Relaxed structures: AlCu

In AlCu, every Cu atom was replaced by Ni, Rh or Ir. Each began in the structure of AlCu, and the atoms and the lattice relaxed within its symmetry.

AlNi (Pm-3m), held on the lattice of AlCu, spin-polarized, relaxed in PBEsol (Quantum ESPRESSO):
{"group": "Pm-3m", "cell": {"a": 2.95}, "sites": [["Al", "1a", 0, 0, 0], ["Ni", "1b", 0.5, 0.5, 0.5]]}

AlNi (Pm-3m), held on the lattice of AlCu, spin-polarized, relaxed in PBE (ABINIT):
{"group": "Pm-3m", "cell": {"a": 2.991}, "sites": [["Al", "1a", 0, 0, 0], ["Ni", "1b", 0.5, 0.5, 0.5]]}
